Computed properties of Ag2Au2SnSb (P4mm)

This crystal was built from Ag4SnSb (Pm) by replacing 50% of the Ag by Au in an ordered pattern.

r2SCAN: meta-GGA DFT (our DFT code), gave the structure
PBEsol: plane-wave DFT (our DFT code), relaxed for itself
MACE-MPA-0: machine-learned potential, relaxed for itself
OFR2: meta-GGA DFT (VASP), relaxed for itself

Computing times, on virtual CPUs of a shared AMD EPYC server
Method | k-points | One run
r2SCAN (our DFT code) | 9×9×6 | 79 s on 1 CPU
r2SCAN (VASP) | 9×9×6 | not given
PBEsol (our DFT code) | 9×9×6 | 45 s on 1 CPU
r2SCAN+rVV10 (our DFT code) | 9×9×6 | 46 s on 1 CPU
OFR2 (VASP) | 9×9×6 | not given
HSE06 (our DFT code) | 7×7×5 | 64 s on 4 CPUs
HISS+SOC (our DFT code) | 7×7×5 | 1.8 min on 16 CPUs
MACE-MPA-0 | n/a | under 1 s on 1 CPU
One run is the wall time to compute the 6-atom cell from scratch, at fixed geometry with those k-points, plus any analysis of its bands, orbitals and charges, which differs between methods.

OFR2 is an orbital-free form of r2SCAN, made for metals, which takes the density's Laplacian in place of the kinetic energy density. The density of states is a broadened average over interpolated bands, and can be 20% or more from the value at the Fermi level itself.

The crystal is tetragonal (P4mm). Its primitive cell in extended XYZ format, in Å:
6
Lattice="0 -4.1887 0 -4.188 0 -0.0741 0.1242 0 -7.0213" pbc="T T T"
Ag 0.122 0 -7.01
Ag -1.972 -2.094 -7.047
Au -2.06 0 -2.087
Au 0.086 -2.094 -5.004
Sn -2.012 0 -4.831
Sb 0.037 -2.094 -2.225

Property | r2SCAN | PBEsol | MACE-MPA-0 | OFR2
Formation energy (eV/atom) | −0.027 | −0.075 | −0.077 | −0.046
Volume per atom (Å³) | 20.53 | 19.94 | 21.23 | 20.03
Bulk modulus (GPa) | n/a | 102 | 73 | n/a
Density of states at E_F (states/eV per atom) | 0.30 | 0.32 | n/a | 0.31
Shear modulus (GPa) | n/a | 23 | 15 | n/a
Debye temperature from elasticity (K) | n/a | 173 | 142 | n/a
Highest phonon at Γ (cm⁻¹) | 142 | 145 | 120 | n/a

It has no band gap in r2SCAN. It has none in HSE06 or HISS+SOC either.

At 0 K, r2SCAN finds no imaginary vibration at the zone centre.